Relaxed structures: CoTl2GeO6

In CoTl2GeO6, one Ge atom in 4 was replaced by In or Pb. All runs used one cell of 40 atoms, in which the atoms and the lattice relaxed.

CoTl2GeO6 (R3), spin-polarized, relaxed in r2SCAN:
{"group": "R3", "cell": {"a": 5.393, "c": 13.551}, "sites": [["Co", "3a", 0, 0, 0.2286], ["Ge", "3a", 0, 0, 0.7253], ["O", "9b", 0.0105, 0.4028, 0.4659], ["O", "9b", 0.0763, 0.7147, 0.3041], ["Tl", "3a", 0, 0, 0.4932], ["Tl", "3a", 0, 0, 0.9932]]}

CoTl2GeO6 (R3), spin-polarized, relaxed in PBEsol:
{"group": "R3", "cell": {"a": 5.391, "c": 13.445}, "sites": [["Co", "3a", 0, 0, 0.7712], ["Ge", "3a", 0, 0, 0.2741], ["O", "9b", 0.0225, 0.6121, 0.0299], ["O", "9b", 0.0706, 0.3391, 0.8664], ["Tl", "3a", 0, 0, 0.0075], ["Tl", "3a", 0, 0, 0.5083]]}

CoTl2GeO6 (R3), spin-polarized, relaxed in HISS:
{"group": "R3", "cell": {"a": 5.332, "c": 13.643}, "sites": [["Co", "3a", 0, 0, 0.2298], ["Ge", "3a", 0, 0, 0.7246], ["O", "9b", 0.0116, 0.396, 0.4628], ["O", "9b", 0.072, 0.7043, 0.3035], ["Tl", "3a", 0, 0, 0.498], ["Tl", "3a", 0, 0, 0.9988]]}

In substituting for Ge in CoTl2GeO6 (R3), 1 in 4, spin-polarized, relaxed in r2SCAN:
{"group": "R3", "cell": {"a": 10.855, "c": 13.753}, "sites": [["Co", "3a", 0, 0, 0.7691], ["Co", "9b", 0.0014, 0.5017, 0.77], ["Ge", "9b", 0.166, 0.3333, 0.6086], ["In", "3a", 0, 0, 0.27], ["O", "9b", 0.0034, 0.3073, 0.5402], ["O", "9b", 0.0109, 0.8096, 0.5348], ["O", "9b", 0.0362, 0.6807, 0.6936], ["O", "9b", 0.0369, 0.8505, 0.1964], ["O", "9b", 0.0395, 0.1818, 0.6978], ["O", "9b", 0.1471, 0.4624, 0.6992], ["O", "9b", 0.1672, 0.0274, 0.3708], ["O", "9b", 0.1711, 0.1339, 0.8687], ["Tl", "3a", 0, 0, 0.503], ["Tl", "3a", 0, 0, 0.9986], ["Tl", "9b", 0.0048, 0.503, 0.5036], ["Tl", "9b", 0.1678, 0.832, 0.3361]]}

In substituting for Ge in CoTl2GeO6 (R3), 1 in 4, spin-polarized, relaxed in PBEsol:
{"group": "R3", "cell": {"a": 10.857, "c": 13.664}, "sites": [["Co", "3a", 0, 0, 0.769], ["Co", "9b", 0.0018, 0.5013, 0.7693], ["Ge", "9b", 0, 0.4995, 0.2747], ["In", "3a", 0, 0, 0.269], ["O", "9b", 0.0017, 0.3052, 0.5397], ["O", "9b", 0.0094, 0.808, 0.5338], ["O", "9b", 0.0366, 0.6787, 0.6942], ["O", "9b", 0.0392, 0.1783, 0.6987], ["O", "9b", 0.0397, 0.8512, 0.1958], ["O", "9b", 0.1453, 0.4618, 0.7006], ["O", "9b", 0.1686, 0.1314, 0.8679], ["O", "9b", 0.1694, 0.0303, 0.3707], ["Tl", "3a", 0, 0, 0.5035], ["Tl", "3a", 0, 0, 0.9993], ["Tl", "9b", 0.0045, 0.5032, 0.5046], ["Tl", "9b", 0.1679, 0.832, 0.3363]]}

In substituting for Ge in CoTl2GeO6 (R3), 1 in 4, spin-polarized, relaxed in HISS:
{"group": "R3", "cell": {"a": 10.726, "c": 13.813}, "sites": [["Co", "3a", 0, 0, 0.7684], ["Co", "9b", 0.0015, 0.5019, 0.7695], ["Ge", "9b", 0.1661, 0.3335, 0.6092], ["In", "3a", 0, 0, 0.2702], ["O", "9b", 0.0038, 0.3104, 0.5419], ["O", "9b", 0.0103, 0.8125, 0.5382], ["O", "9b", 0.0327, 0.8475, 0.1976], ["O", "9b", 0.0344, 0.6823, 0.6942], ["O", "9b", 0.0381, 0.1856, 0.6984], ["O", "9b", 0.1502, 0.4651, 0.6984], ["O", "9b", 0.1638, 0.0218, 0.3717], ["O", "9b", 0.1723, 0.1375, 0.8708], ["Tl", "3a", 0, 0, 0.4991], ["Tl", "3a", 0, 0, 0.9958], ["Tl", "9b", 0.0054, 0.503, 0.5], ["Tl", "9b", 0.1677, 0.8317, 0.332]]}

Pb substituting for Ge in CoTl2GeO6 (R3), 1 in 4, spin-polarized, relaxed in r2SCAN:
{"group": "R3", "cell": {"a": 10.902, "c": 13.826}, "sites": [["Co", "3a", 0, 0, 0.7691], ["Co", "9b", 0.0017, 0.5014, 0.7691], ["Ge", "9b", 0.1665, 0.334, 0.6084], ["O", "9b", 0.0035, 0.307, 0.541], ["O", "9b", 0.0103, 0.8093, 0.5358], ["O", "9b", 0.0337, 0.8462, 0.1968], ["O", "9b", 0.037, 0.6814, 0.6937], ["O", "9b", 0.0405, 0.1818, 0.6975], ["O", "9b", 0.1479, 0.4627, 0.6992], ["O", "9b", 0.1643, 0.0212, 0.3722], ["O", "9b", 0.1716, 0.1334, 0.8684], ["Pb", "3a", 0, 0, 0.2701], ["Tl", "3a", 0, 0, 0.5061], ["Tl", "3a", 0, 0, 0.9973], ["Tl", "9b", 0.0085, 0.5032, 0.5014], ["Tl", "9b", 0.1687, 0.8283, 0.3354]]}

Pb substituting for Ge in CoTl2GeO6 (R3), 1 in 4, spin-polarized, relaxed in PBEsol:
{"group": "R3", "cell": {"a": 10.91, "c": 13.772}, "sites": [["Co", "3a", 0, 0, 0.7682], ["Co", "9b", 0.0029, 0.5021, 0.7671], ["Ge", "9b", 0.1662, 0.3336, 0.6079], ["O", "9b", 0.0014, 0.3062, 0.5422], ["O", "9b", 0.0107, 0.8099, 0.5349], ["O", "9b", 0.0366, 0.6785, 0.6935], ["O", "9b", 0.0406, 0.179, 0.6991], ["O", "9b", 0.0415, 0.8434, 0.1951], ["O", "9b", 0.1471, 0.4629, 0.7017], ["O", "9b", 0.1692, 0.1302, 0.8678], ["O", "9b", 0.1705, 0.0274, 0.3745], ["Pb", "3a", 0, 0, 0.2664], ["Tl", "3a", 0, 0, 0.5051], ["Tl", "3a", 0, 0, 0.9952], ["Tl", "9b", 0.0082, 0.5042, 0.5026], ["Tl", "9b", 0.1693, 0.8292, 0.3351]]}

Pb substituting for Ge in CoTl2GeO6 (R3), 1 in 4, spin-polarized, relaxed in HISS:
{"group": "R3", "cell": {"a": 10.77, "c": 13.907}, "sites": [["Co", "3a", 0, 0, 0.7689], ["Co", "9b", 0.0019, 0.5016, 0.7678], ["Ge", "9b", 0.1671, 0.3346, 0.6092], ["O", "9b", 0.005, 0.3111, 0.5433], ["O", "9b", 0.0102, 0.8127, 0.5395], ["O", "9b", 0.0275, 0.8451, 0.1991], ["O", "9b", 0.0353, 0.6843, 0.6942], ["O", "9b", 0.0383, 0.1847, 0.6984], ["O", "9b", 0.1525, 0.4651, 0.6984], ["O", "9b", 0.158, 0.0136, 0.3721], ["O", "9b", 0.1721, 0.1377, 0.8708], ["Pb", "3a", 0, 0, 0.2715], ["Tl", "3a", 0, 0, 0.5022], ["Tl", "3a", 0, 0, 0.9949], ["Tl", "9b", 0.0083, 0.5028, 0.4973], ["Tl", "9b", 0.1689, 0.8282, 0.3306]]}
